Relaxed structures: Pb3HfTi2O9

In Pb3HfTi2O9 at 6 GPa, every Ti atom was replaced by Nb or Sn. Each began in the structure of Pb3HfTi2O9, and the atoms and the lattice relaxed at 6 GPa within its symmetry.

Pb3HfTi2O9 (Cmmm), at 6 GPa, relaxed in PBEsol:
{"group": "Cmmm", "cell": {"a": 5.575, "b": 16.715, "c": 3.969}, "sites": [["Hf", "2c", 0, 0.5, 0.5], ["O", "2b", 0, 0.5, 0], ["O", "4f", 0.25, 0.25, 0.5], ["O", "4i", 0, 0.1721, 0], ["O", "8q", 0.2384, 0.0864, 0.5], ["Pb", "2a", 0, 0, 0], ["Pb", "4i", 0, 0.3245, 0], ["Ti", "4j", 0, 0.167, 0.5]]}

Pb3HfNb2O9 (Cmmm), at 6 GPa, relaxed in PBEsol:
{"group": "Cmmm", "cell": {"a": 5.743, "b": 16.95, "c": 4.021}, "sites": [["Hf", "2c", 0, 0.5, 0.5], ["Nb", "4j", 0, 0.1695, 0.5], ["O", "2b", 0, 0.5, 0], ["O", "4f", 0.25, 0.25, 0.5], ["O", "4i", 0, 0.1681, 0], ["O", "8q", 0.2474, 0.0857, 0.5], ["Pb", "2a", 0, 0, 0], ["Pb", "4i", 0, 0.3354, 0]]}

Pb3HfSn2O9 (Cmmm), at 6 GPa, relaxed in PBEsol:
{"group": "Cmmm", "cell": {"a": 5.708, "b": 17.138, "c": 4.056}, "sites": [["Hf", "2c", 0, 0.5, 0.5], ["O", "2b", 0, 0.5, 0], ["O", "4f", 0.25, 0.25, 0.5], ["O", "4i", 0, 0.1713, 0], ["O", "8q", 0.2467, 0.0835, 0.5], ["Pb", "2a", 0, 0, 0], ["Pb", "4i", 0, 0.3287, 0], ["Sn", "4j", 0, 0.1663, 0.5]]}

Pb3HfSn2O9 (Cmmm), at 6 GPa, relaxed in r2SCAN:
{"group": "Cmmm", "cell": {"a": 5.721, "b": 17.171, "c": 4.063}, "sites": [["Hf", "2c", 0, 0.5, 0.5], ["O", "2b", 0, 0.5, 0], ["O", "4f", 0.25, 0.25, 0.5], ["O", "4i", 0, 0.1709, 0], ["O", "8q", 0.2464, 0.0838, 0.5], ["Pb", "2a", 0, 0, 0], ["Pb", "4i", 0, 0.329, 0], ["Sn", "4j", 0, 0.1665, 0.5]]}
